Computed properties of Ca2TiTaO6 (I4/m)

This crystal was derived from Ca2BiTaO6 (I4/m; itself made from SrTiO3 by substitution) by replacing Bi by Ti.

Method
PBEsol: plane-wave DFT (VASP), gave the structure
MACE-MPA-0: machine-learned potential, relaxed for itself

Computing times, on virtual CPUs of a shared server
Method | k-points | One run
PBEsol (VASP) | 7×7×7 | 1.9 min on 2 CPUs
r2SCAN (VASP) | 7×7×7 | 4.2 min on 2 CPUs
MACE-MPA-0 | n/a | under 1 s on 1 CPU
One run is the wall time to compute the 10-atom cell from scratch, at fixed geometry with those k-points, plus any analysis of its bands, orbitals and charges, which differs between methods.

A machine-learned potential finds that this structure, once disturbed, distorts and gains at least 24 meV per atom. The density of states is a broadened average over interpolated bands, and can be 20% or more from the value at the Fermi level itself.

Properties
Property | Method and value
Formation energy (eV/atom) | PBEsol gives −3.143, MACE-MPA-0 gives −3.167
Volume per atom (Å³) | PBEsol gives 11.71, MACE-MPA-0 gives 12.17
Density of states at E_F (states/eV per atom) | PBEsol gives 0.24

It has no band gap in PBEsol, and the states at the Fermi level are mainly Ti d and Ta d.

Stability
At 0 K, MACE-MPA-0 finds it unstable, with imaginary vibration at the zone centre (down to 127i cm⁻¹).

Structure
The crystal is tetragonal (I4/m). Its primitive cell in fractional coordinates:
a, b, c = 5.517, 5.517, 5.517 Å; α, β, γ = 120.87°, 120.87°, 88.5°
O 0.811 0.313 0.124
O 0.313 0.189 0.502
O 0.687 0.811 0.498
O 0.189 0.687 0.876
O 0.7487 0.7487 0
O 0.2513 0.2513 0
Ca 0.75 0.25 0.5
Ca 0.25 0.75 0.5
Ta 0 0 0
Ti 0.5 0.5 0